Relaxed structures: ZnPb2SnO5

Biaxial strain was applied to ZnPb2SnO5 in the (0001) plane. Positive strain is tensile. Indices refer to the conventional cell of the ordered crystal (P3m1). The atoms and the rest of the lattice relaxed, so that the only stress is the imposed one.

ZnPb2SnO5 (P3m1), -1.6% biaxial strain in the (0001) plane, relaxed in rev-vdW-DF2 (VASP):
{"group": "P3m1", "cell": {"a": 3.298, "c": 15.071}, "sites": [["O", "1a", 0, 0, 0.022], ["O", "1b", "1/3", "2/3", 0.4213], ["O", "1b", "1/3", "2/3", 0.7601], ["O", "1c", "2/3", "1/3", 0.29], ["O", "1c", "2/3", "1/3", 0.5949], ["Pb", "1b", "1/3", "2/3", 0.1022], ["Pb", "1c", "2/3", "1/3", 0.84], ["Sn", "1a", 0, 0, 0.3598], ["Zn", "1a", 0, 0, 0.6097]]}

ZnPb2SnO5 (P3m1), -0.8% biaxial strain in the (0001) plane, relaxed in rev-vdW-DF2 (VASP):
{"group": "P3m1", "cell": {"a": 3.324, "c": 14.946}, "sites": [["O", "1a", 0, 0, 0.0222], ["O", "1b", "1/3", "2/3", 0.4209], ["O", "1b", "1/3", "2/3", 0.7603], ["O", "1c", "2/3", "1/3", 0.2901], ["O", "1c", "2/3", "1/3", 0.5952], ["Pb", "1b", "1/3", "2/3", 0.1021], ["Pb", "1c", "2/3", "1/3", 0.8398], ["Sn", "1a", 0, 0, 0.3598], ["Zn", "1a", 0, 0, 0.6096]]}

ZnPb2SnO5 (P3m1), +0.8% biaxial strain in the (0001) plane, relaxed in rev-vdW-DF2 (VASP):
{"group": "P3m1", "cell": {"a": 3.378, "c": 14.669}, "sites": [["O", "1a", 0, 0, 0.0225], ["O", "1b", "1/3", "2/3", 0.4198], ["O", "1b", "1/3", "2/3", 0.7609], ["O", "1c", "2/3", "1/3", 0.2897], ["O", "1c", "2/3", "1/3", 0.5961], ["Pb", "1b", "1/3", "2/3", 0.102], ["Pb", "1c", "2/3", "1/3", 0.8397], ["Sn", "1a", 0, 0, 0.3596], ["Zn", "1a", 0, 0, 0.6097]]}

ZnPb2SnO5 (P3m1), +1.6% biaxial strain in the (0001) plane, relaxed in rev-vdW-DF2 (VASP):
{"group": "P3m1", "cell": {"a": 3.405, "c": 14.517}, "sites": [["O", "1a", 0, 0, 0.0223], ["O", "1b", "1/3", "2/3", 0.4192], ["O", "1b", "1/3", "2/3", 0.7613], ["O", "1c", "2/3", "1/3", 0.289], ["O", "1c", "2/3", "1/3", 0.5971], ["Pb", "1b", "1/3", "2/3", 0.1018], ["Pb", "1c", "2/3", "1/3", 0.8399], ["Sn", "1a", 0, 0, 0.3592], ["Zn", "1a", 0, 0, 0.6102]]}

ZnPb2SnO5 (P3m1), +1.6% biaxial strain in the (0001) plane, other dimensions held, relaxed in rev-vdW-DF2 (VASP):
{"group": "P3m1", "cell": {"a": 3.405, "c": 14.808}, "sites": [["O", "1a", 0, 0, 0.0234], ["O", "1b", "1/3", "2/3", 0.4172], ["O", "1b", "1/3", "2/3", 0.7628], ["O", "1c", "2/3", "1/3", 0.2894], ["O", "1c", "2/3", "1/3", 0.5984], ["Pb", "1b", "1/3", "2/3", 0.1011], ["Pb", "1c", "2/3", "1/3", 0.8396], ["Sn", "1a", 0, 0, 0.3579], ["Zn", "1a", 0, 0, 0.6102]]}
